Relaxed structures: Ti5NbN6

A uniaxial stress strained Ti5NbN6 along [1-100]. Positive strain is tensile. Indices refer to the conventional cell of the ordered crystal (P-3m1). On the cubic axes of the simpler crystal in which Ti and Nb aren't told apart, [1-100] is of the type <211>. The atoms and the rest of the lattice relaxed, so that the only stress is the imposed one.

Ti5NbN6 (P-3m1), +0.75% uniaxial strain along [1-100], relaxed in r2SCAN (VASP):
{"group": "C2/m", "cell": {"a": 5.251, "b": 3.004, "c": 14.852, "beta": 90.08}, "sites": [["N", "4i", 0.0004, 0, 0.2465], ["N", "4i", 0.1665, 0.5, 0.918], ["N", "4i", 0.1672, 0.5, 0.4085], ["Nb", "2c", 0, 0, 0.5], ["Ti", "2a", 0, 0, 0], ["Ti", "4i", 0.1658, 0.5, 0.6713], ["Ti", "4i", 0.1669, 0.5, 0.1639]]}

Ti5NbN6 (P-3m1), +0.75% uniaxial strain along [1-100], relaxed in PBEsol (VASP):
{"group": "C2/m", "cell": {"a": 5.214, "b": 2.983, "c": 14.719, "beta": 90.1}, "sites": [["N", "4i", 0.0004, 0, 0.2465], ["N", "4i", 0.1665, 0.5, 0.918], ["N", "4i", 0.1672, 0.5, 0.4091], ["Nb", "2c", 0, 0, 0.5], ["Ti", "2a", 0, 0, 0], ["Ti", "4i", 0.1659, 0.5, 0.6714], ["Ti", "4i", 0.1669, 0.5, 0.164]]}

Ti5NbN6 (P-3m1), +1.5% uniaxial strain along [1-100], relaxed in r2SCAN (VASP):
{"group": "C2/m", "cell": {"a": 5.291, "b": 3.0, "c": 14.817, "beta": 90.15}, "sites": [["N", "4i", 0.0009, 0, 0.2466], ["N", "4i", 0.1664, 0.5, 0.918], ["N", "4i", 0.1678, 0.5, 0.4087], ["Nb", "2c", 0, 0, 0.5], ["Ti", "2a", 0, 0, 0], ["Ti", "4i", 0.165, 0.5, 0.6711], ["Ti", "4i", 0.1671, 0.5, 0.1639]]}

Ti5NbN6 (P-3m1), +1.5% uniaxial strain along [1-100], relaxed in PBEsol (VASP):
{"group": "C2/m", "cell": {"a": 5.253, "b": 2.978, "c": 14.685, "beta": 90.19}, "sites": [["N", "4i", 0.0008, 0, 0.2466], ["N", "4i", 0.1664, 0.5, 0.918], ["N", "4i", 0.1677, 0.5, 0.4092], ["Nb", "2c", 0, 0, 0.5], ["Ti", "2a", 0, 0, 0], ["Ti", "4i", 0.1652, 0.5, 0.6712], ["Ti", "4i", 0.1671, 0.5, 0.164]]}

Ti5NbN6 (P-3m1), +2.25% uniaxial strain along [1-100], relaxed in r2SCAN (VASP):
{"group": "C2/m", "cell": {"a": 5.33, "b": 2.996, "c": 14.783, "beta": 90.21}, "sites": [["N", "4i", 0.0014, 0, 0.2467], ["N", "4i", 0.1662, 0.5, 0.918], ["N", "4i", 0.1685, 0.5, 0.4089], ["Nb", "2c", 0, 0, 0.5], ["Ti", "2a", 0, 0, 0], ["Ti", "4i", 0.1641, 0.5, 0.6709], ["Ti", "4i", 0.1673, 0.5, 0.164]]}

Ti5NbN6 (P-3m1), +2.25% uniaxial strain along [1-100], relaxed in PBEsol (VASP):
{"group": "C2/m", "cell": {"a": 5.292, "b": 2.974, "c": 14.65, "beta": 90.27}, "sites": [["N", "4i", 0.0013, 0, 0.2467], ["N", "4i", 0.1663, 0.5, 0.9179], ["N", "4i", 0.1682, 0.5, 0.4094], ["Nb", "2c", 0, 0, 0.5], ["Ti", "2a", 0, 0, 0], ["Ti", "4i", 0.1644, 0.5, 0.671], ["Ti", "4i", 0.1673, 0.5, 0.1641]]}

Ti5NbN6 (P-3m1), +2.25% uniaxial strain along [1-100], other dimensions held, relaxed in r2SCAN (VASP):
{"group": "C2/m", "cell": {"a": 5.33, "b": 3.009, "c": 14.884, "beta": 90.0}, "sites": [["N", "4i", 0.0012, 0, 0.7533], ["N", "4i", 0.1663, 0.5, 0.082], ["N", "4i", 0.1683, 0.5, 0.5911], ["Nb", "2c", 0, 0, 0.5], ["Ti", "2a", 0, 0, 0], ["Ti", "4i", 0.1644, 0.5, 0.3291], ["Ti", "4i", 0.1672, 0.5, 0.836]]}

Ti5NbN6 (P-3m1), +2.25% uniaxial strain along [1-100], other dimensions held, relaxed in PBEsol (VASP):
{"group": "C2/m", "cell": {"a": 5.292, "b": 2.988, "c": 14.753, "beta": 90.0}, "sites": [["N", "4i", 0.0012, 0, 0.7533], ["N", "4i", 0.1663, 0.5, 0.0821], ["N", "4i", 0.1681, 0.5, 0.5905], ["Nb", "2c", 0, 0, 0.5], ["Ti", "2a", 0, 0, 0], ["Ti", "4i", 0.1646, 0.5, 0.329], ["Ti", "4i", 0.1673, 0.5, 0.8359]]}
